Relaxed structures: In2SeS

In In2SeS, every In atom was replaced by Al or Ga. Each began in the structure of In2SeS, and the atoms and the lattice relaxed within its symmetry.

In2SeS (P2/m), relaxed in HSE06 (our DFT code):
{"group": "P2/m", "cell": {"a": 4.935, "b": 4.043, "c": 10.776, "beta": 91.38}, "sites": [["In", "2m", 0.1095, 0, 0.8796], ["In", "2n", 0.3735, 0.5, 0.3824], ["S", "2m", 0.066, 0, 0.343], ["Se", "2n", 0.4503, 0.5, 0.8455]]}

In2SeS (P2/m), relaxed in PBEsol (VASP) (doubtful: it relaxed to a cell whose proportions differ from the given one's by over 8%):
{"group": "P2/m", "cell": {"a": 4.423, "b": 4.037, "c": 10.894, "beta": 90.72}, "sites": [["In", "2m", 0.0962, 0, 0.8778], ["In", "2n", 0.3703, 0.5, 0.3835], ["S", "2m", 0.0126, 0, 0.351], ["Se", "2n", 0.4978, 0.5, 0.8512]]}

In2SeS (P2/m), relaxed in r2SCAN (our DFT code):
{"group": "P2/m", "cell": {"a": 4.772, "b": 4.051, "c": 10.869, "beta": 91.06}, "sites": [["In", "2m", 0.1079, 0, 0.8794], ["In", "2n", 0.3706, 0.5, 0.3835], ["S", "2m", 0.0482, 0, 0.3453], ["Se", "2n", 0.4653, 0.5, 0.8462]]}

In2SeS (P2/m), relaxed in LDA (our DFT code) (doubtful: it relaxed to a cell whose proportions differ from the given one's by over 8%):
{"group": "P2/m", "cell": {"a": 4.32, "b": 4.001, "c": 10.807, "beta": 90.53}, "sites": [["In", "2m", 0.09, 0, 0.8773], ["In", "2n", 0.3734, 0.5, 0.3835], ["S", "2m", 0.0073, 0, 0.3524], ["Se", "2n", 0.4991, 0.5, 0.1481]]}

Al2SeS (P2/m), relaxed in HSE06 (our DFT code):
{"group": "P2/m", "cell": {"a": 5.775, "b": 3.725, "c": 9.341, "beta": 91.54}, "sites": [["Al", "2m", 0.0691, 0, 0.8688], ["Al", "2n", 0.4162, 0.5, 0.371], ["S", "2m", 0.1864, 0, 0.3275], ["Se", "2n", 0.3255, 0.5, 0.8321]]}

Ga2SeS (P2/m), relaxed in HSE06 (our DFT code):
{"group": "P2/m", "cell": {"a": 5.761, "b": 3.762, "c": 9.226, "beta": 91.42}, "sites": [["Ga", "2m", 0.0632, 0, 0.872], ["Ga", "2n", 0.4234, 0.5, 0.3742], ["S", "2m", 0.1881, 0, 0.3317], ["Se", "2n", 0.323, 0.5, 0.8363]]}

Ga2SeS (P2/m), relaxed in PBEsol (VASP) (doubtful: it relaxed to a cell whose proportions differ from the given one's by over 8%):
{"group": "P2/m", "cell": {"a": 5.426, "b": 3.721, "c": 9.417, "beta": 91.53}, "sites": [["Ga", "2m", 0.0696, 0, 0.8754], ["Ga", "2n", 0.4162, 0.5, 0.3782], ["S", "2m", 0.1616, 0, 0.3369], ["Se", "2n", 0.3505, 0.5, 0.8397]]}

Ga2SeS (P2/m), relaxed in r2SCAN (our DFT code):
{"group": "P2/m", "cell": {"a": 5.717, "b": 3.747, "c": 9.217, "beta": 91.39}, "sites": [["Ga", "2m", 0.0636, 0, 0.8727], ["Ga", "2n", 0.4225, 0.5, 0.3753], ["S", "2m", 0.1846, 0, 0.333], ["Se", "2n", 0.3257, 0.5, 0.8366]]}
